Relaxed structures: InGaS2

In a sheet of InGaS2, a fraction x of the Ga atoms was replaced by Al. Every composition used one cell of 12 atoms with 3 of these sites, and the atoms and the in-plane lattice relaxed.

A sheet of In3AlGa2S6, relaxed in PBEsol (VASP):
12
Lattice="0 6.393 0 -5.5365 -3.1965 0 0 0 17.919" pbc="T T F"
S -1.853 1.061 6.503
S -3.684 4.258 6.503
S 0 4.271 6.503
Al 0 2.131 7.42
Ga -1.845 -1.065 7.58
Ga -3.691 2.131 7.58
In 0 2.131 10.076
In -1.845 -1.065 10.197
In -3.691 2.131 10.197
S -3.716 -2.117 11.432
S -1.821 1.08 11.432
S 0 4.233 11.432

A sheet of In3Al2GaS6, relaxed in PBEsol (VASP):
12
Lattice="0 6.3862 0 -5.5306 -3.1931 0 0 0 17.8866" pbc="T T F"
S -3.681 -2.125 6.485
S -1.844 1.057 6.485
S -0.007 4.261 6.485
Al -3.687 2.129 7.439
Al 0 2.129 7.439
Ga -1.844 -1.064 7.619
In -3.687 2.129 10.097
In 0 2.129 10.097
In -1.844 -1.064 10.247
S -3.719 -2.147 11.426
S -5.499 1.046 11.426
S -1.844 1.101 11.426

A sheet of InAlS2, relaxed in PBEsol (VASP):
12
Lattice="0 6.3725 0 -5.5188 -3.1863 0 0 0 17.8542" pbc="T T F"
S -3.679 -2.124 6.464
S -1.84 1.062 6.464
S 0 4.248 6.464
Al -1.84 -1.062 7.473
Al -3.679 2.124 7.473
Al 0 2.124 7.473
In -1.84 -1.062 10.135
In -3.679 2.124 10.135
In 0 2.124 10.135
S -3.679 -2.124 11.421
S -1.84 1.062 11.421
S 0 4.248 11.421
